Relaxed structures: In2GaSb3

The amount of Si in In2GaSb3 was varied, by putting it in place of one In atom (site 2 of 4) in cells of 36 and 12 atoms. In each cell the atoms and the lattice relaxed.

Si substituting for In (site 2 of 4) in In2GaSb3 (P3m1), 8.33% Si, relaxed in PBE (GPAW):
{"group": "P31m", "cell": {"a": 7.949, "c": 22.23}, "sites": [["Ga", "3c", 0, 0.3345, 0.6672], ["Ga", "3c", 0, 0.6654, 0.9964], ["In", "1a", 0, 0, 0.8333], ["In", "2b", "1/3", "2/3", 0.3355], ["In", "2b", "1/3", "2/3", 0.8331], ["In", "3c", 0, 0.3269, 0.1622], ["In", "3c", 0, 0.6699, 0.5042], ["Sb", "1a", 0, 0, 0.4519], ["Sb", "1a", 0, 0, 0.9627], ["Sb", "2b", "1/3", "2/3", 0.4622], ["Sb", "2b", "1/3", "2/3", 0.9617], ["Sb", "3c", 0, 0.314, 0.2923], ["Sb", "3c", 0, 0.3338, 0.7883], ["Sb", "3c", 0, 0.6622, 0.1185], ["Sb", "3c", 0, 0.6695, 0.6324], ["Si", "1a", 0, 0, 0.3327]]}

Si substituting for In (site 2 of 4) in In2GaSb3 (P3m1), 25% Si, relaxed in PBE (GPAW):
12
Lattice="4.5759 0 0 -2.2879 3.9628 0 0 0 21.8326" pbc="T T T"
Ga 0 0 0.009
Sb 0 0 2.713
In 0 2.642 3.709
Sb 0 2.642 6.592
Si 2.288 1.321 7.219
Sb 2.288 1.321 9.83
In 0 0 10.847
Sb 0 0 13.695
Ga 0 2.642 14.494
Sb 0 2.642 17.181
In 2.288 1.321 18.195
Sb 2.288 1.321 21.055
